MgLaAlO4 (R3m)

MgLaAlO4 was built from MgScAlO4 (R3m) by replacing Sc by La.

Structure relaxed by PBE in the program VASP. Relaxed separately: the machine-learned potential MACE-MPA-0.

Computing times, on virtual CPUs of a shared server
Method | k-points | One run
PBE (VASP) | 9×9×9 | 93 s on 1 CPU
MACE-MPA-0 | n/a | under 1 s on 1 CPU
One run is the wall time to compute the 7-atom cell from scratch, at fixed geometry with those k-points, plus any analysis of its bands, orbitals and charges, which differs between methods.

A machine-learned potential finds that this structure, once disturbed, distorts and gains at least 66 meV per atom.

The crystal is trigonal (R3m). Its primitive cell in JSON:
{"lattice_angstrom": [[1.8167, 3.1466, 0.0], [-1.8167, 3.1466, 0.0], [0.0, -2.0977, 8.2117]], "species": ["O", "O", "O", "O", "Mg", "Al", "La"], "fractional": [[0.1249, 0.1249, 0.3748], [0.8638, 0.8638, 0.5913], [0.2909, 0.2909, 0.8727], [0.7178, 0.7178, 0.1533], [0.2103, 0.2103, 0.6308], [0.7901, 0.7901, 0.3704], [0.0025, 0.0025, 0.0076]]}

Property | Method and value
Band gap (eV) | PBE gives 3.37
Formation energy (eV/atom) | PBE gives −2.979, MACE-MPA-0 gives −3.113
Volume per atom (Å³) | PBE gives 13.41, MACE-MPA-0 gives 13.43
Mean static permittivity | PBE gives 15.6
Bulk modulus (GPa) | PBE gives 127, MACE-MPA-0 gives 122
Harmonic-mean electron mass (m_e) | PBE gives 0.434

In PBE the gap is indirect; the valence edge is mainly O p; the conduction edge is mainly O s and Al s.

At 0 K, PBE finds no imaginary vibration at the zone centre, though MACE-MPA-0 finds it unstable, with imaginary vibration in a supercell of 28 atoms (down to 146i cm⁻¹).